Relaxed structures: Rb2GeAs2

One point defect at a time was put into Rb2GeAs2: As vacancy; Rb vacancy; Rb interstitial. The perfect cell has 30 atoms. Its lattice was held, and the atoms relaxed.

Rb2GeAs2 (Ibam), relaxed in r2SCAN:
{"group": "Ibam", "cell": {"a": 7.326, "b": 13.957, "c": 6.608}, "sites": [["As", "8j", 0.1644, 0.4013, 0], ["Ge", "4b", 0, 0.5, 0.25], ["Rb", "8j", 0.1661, 0.1433, 0]]}

Rb2GeAs2 (Ibam), relaxed in PBEsol:
{"group": "Ibam", "cell": {"a": 7.237, "b": 13.805, "c": 6.576}, "sites": [["As", "8j", 0.1656, 0.3993, 0], ["Ge", "4b", 0, 0.5, 0.25], ["Rb", "8j", 0.1668, 0.1427, 0]]}

A neutral As vacancy in Rb2GeAs2 (Ibam), 30-atom cell, spin-polarized, relaxed in r2SCAN:
29
Lattice="-3.663 6.9787 -3.3042 -3.663 -6.9787 -3.3042 -7.326 0 13.2167" pbc="T T T"
Ge -7.107 0.195 -4.885
Rb -4.941 -2.028 -3.371
Ge -7.296 -0.126 -1.594
Rb -6.073 -5.087 0.003
As -8.542 1.315 0.006
As -1.271 1.38 -0.015
As -4.805 5.621 -0.046
Rb -2.379 -1.907 0.068
As -6.111 -1.497 0.077
Rb -4.876 2.004 0.094
Ge -7.291 -0.017 1.664
Rb -8.553 -4.983 3.31
As -8.541 -1.375 3.293
As -6.082 1.347 3.316
Rb -9.771 1.988 3.287
Rb -6.134 4.933 3.345
Rb -4.863 -2.031 3.373
Ge -7.332 -0.008 4.953
Rb -12.227 2.043 6.44
As -9.812 -5.6 6.573
Rb -9.82 -1.982 6.575
As -13.485 -1.378 6.552
As -6.152 -1.389 6.613
As -8.545 1.388 6.576
Rb -8.597 4.999 6.61
Ge -7.371 0.002 8.247
As -8.632 -1.318 9.899
Rb -9.688 2.081 9.897
Ge -7.372 0.025 11.571

A neutral As vacancy in Rb2GeAs2 (Ibam), 30-atom cell, spin-polarized, relaxed in PBEsol:
29
Lattice="-3.6184 6.9027 -3.2881 -3.6184 -6.9027 -3.2881 -7.2369 0 13.1523" pbc="T T T"
Ge -7.068 0.128 -4.823
Rb -4.881 -2.021 -3.323
Ge -7.162 -0.051 -1.675
Rb -6.023 -5.032 0.018
As -6.028 -1.473 0.033
As -8.449 1.341 -0.024
As -1.252 1.384 0.02
As -4.805 5.508 -0.038
Rb -2.371 -1.879 0.075
Rb -4.826 1.983 0.096
Ge -7.207 -0.003 1.623
Rb -8.456 -4.937 3.288
Rb -4.827 -2 3.331
As -8.442 -1.384 3.26
As -6.018 1.371 3.293
Rb -9.637 1.964 3.254
Rb -6.029 4.916 3.277
Ge -7.247 -0.009 4.922
Rb -12.079 2.002 6.445
Rb -9.685 -1.958 6.548
As -9.673 -5.514 6.558
As -13.304 -1.399 6.552
As -6.069 -1.4 6.581
As -8.451 1.391 6.558
Rb -8.477 4.949 6.57
Ge -7.272 -0.003 8.217
As -8.514 -1.334 9.883
Rb -9.555 2.037 9.869
Ge -7.26 0.029 11.538

A neutral Rb vacancy in Rb2GeAs2 (Ibam), 30-atom cell, spin-polarized, relaxed in r2SCAN:
29
Lattice="-3.663 6.9787 -3.3042 -3.663 -6.9787 -3.3042 -7.326 0 13.2167" pbc="T T T"
Ge -7.35 -0.135 -4.959
As -6.126 1.261 -3.329
Rb -4.706 -2.038 -3.005
Ge -7.386 -0.038 -1.662
Rb -4.904 1.957 -0.077
Rb -6.066 -4.971 -0.036
As -6.229 -1.387 0.012
As -1.245 1.268 0.029
As -8.598 1.374 -0.025
As -4.881 5.525 0.017
Ge -7.389 0.019 1.643
Rb -4.738 -1.978 3.029
Rb -8.538 -4.92 3.287
As -8.568 -1.335 3.324
As -6.11 1.368 3.267
Rb -9.782 2.056 3.316
Rb -6.167 4.955 3.28
Ge -7.309 0.024 4.946
Rb -9.761 -1.969 6.63
As -13.356 -1.351 6.597
As -6.089 -1.319 6.602
As -8.515 1.412 6.603
Rb -8.538 5 6.606
As -9.781 -5.587 6.66
Rb -12.254 2.068 6.705
Ge -7.303 0.051 8.263
As -8.52 -1.337 9.876
Rb -9.793 2.06 9.944
Ge -7.342 -0.042 11.583

A neutral Rb vacancy in Rb2GeAs2 (Ibam), 30-atom cell, spin-polarized, relaxed in PBEsol:
29
Lattice="-3.6184 6.9027 -3.2881 -3.6184 -6.9027 -3.2881 -7.2369 0 13.1523" pbc="T T T"
Ge -7.263 -0.128 -4.935
As -6.042 1.278 -3.311
Rb -4.662 -2 -2.994
Ge -7.293 -0.031 -1.654
Rb -4.842 1.926 -0.08
Rb -5.985 -4.925 -0.043
As -6.143 -1.395 0.016
As -1.234 1.297 0.029
As -8.501 1.391 -0.022
As -4.835 5.446 0.025
Ge -7.298 0.023 1.635
Rb -4.678 -1.948 3
Rb -8.436 -4.877 3.274
As -8.474 -1.344 3.307
As -6.02 1.376 3.254
Rb -9.66 2.023 3.306
Rb -6.085 4.911 3.254
Ge -7.216 0.019 4.922
As -9.648 -5.514 6.626
Rb -9.64 -1.947 6.606
As -13.18 -1.357 6.561
As -6.003 -1.334 6.57
As -8.423 1.414 6.569
Rb -8.442 4.95 6.583
Rb -12.117 2.035 6.675
Ge -7.213 0.044 8.223
As -8.434 -1.346 9.821
Rb -9.665 2.028 9.896
Ge -7.262 -0.043 11.53

A neutral Rb interstitial in Rb2GeAs2 (Ibam), 30-atom cell, relaxed in r2SCAN:
{"group": "C2", "cell": {"a": 9.866, "b": 13.957, "c": 15.111, "beta": 103.05}, "sites": [["As", "4c", 0.026, 0.3487, 0.6361], ["As", "4c", 0.036, 0.6559, 0.1478], ["As", "4c", 0.1362, 0.8481, 0.6917], ["As", "4c", 0.1458, 0.1491, 0.1992], ["As", "4c", 0.1945, 0.1505, 0.4742], ["As", "4c", 0.1986, 0.8493, 0.9702], ["Ge", "2a", 0, 0.7519, 0], ["Ge", "2b", 0, 0.2488, 0.5], ["Ge", "4c", 0.1638, 0.7506, 0.8307], ["Ge", "4c", 0.1693, 0.2495, 0.3369], ["Rb", "2a", 0, 0.2427, 0], ["Rb", "4c", 0.0259, 0.6081, 0.6331], ["Rb", "4c", 0.0392, 0.4118, 0.168], ["Rb", "4c", 0.1357, 0.1085, 0.6942], ["Rb", "4c", 0.1381, 0.8946, 0.1953], ["Rb", "4c", 0.194, 0.894, 0.4711], ["Rb", "4c", 0.2446, 0.0847, 0.9788]]}

A neutral Rb interstitial in Rb2GeAs2 (Ibam), 30-atom cell, relaxed in PBEsol:
{"group": "C2", "cell": {"a": 9.778, "b": 13.805, "c": 15.012, "beta": 103.44}, "sites": [["As", "4c", 0.0273, 0.3515, 0.6365], ["As", "4c", 0.0356, 0.6549, 0.147], ["As", "4c", 0.136, 0.8507, 0.6921], ["As", "4c", 0.144, 0.1467, 0.1986], ["As", "4c", 0.1954, 0.1491, 0.4747], ["As", "4c", 0.2001, 0.8486, 0.9724], ["Ge", "2a", 0, 0.7513, 0], ["Ge", "2b", 0, 0.2494, 0.5], ["Ge", "4c", 0.1659, 0.7505, 0.8311], ["Ge", "4c", 0.1687, 0.2499, 0.3367], ["Rb", "2a", 0, 0.2415, 0], ["Rb", "4c", 0.0264, 0.6095, 0.6337], ["Rb", "4c", 0.0377, 0.4114, 0.1685], ["Rb", "4c", 0.1354, 0.1097, 0.6934], ["Rb", "4c", 0.1368, 0.8939, 0.1951], ["Rb", "4c", 0.1943, 0.8938, 0.4714], ["Rb", "4c", 0.2448, 0.0837, 0.9768]]}
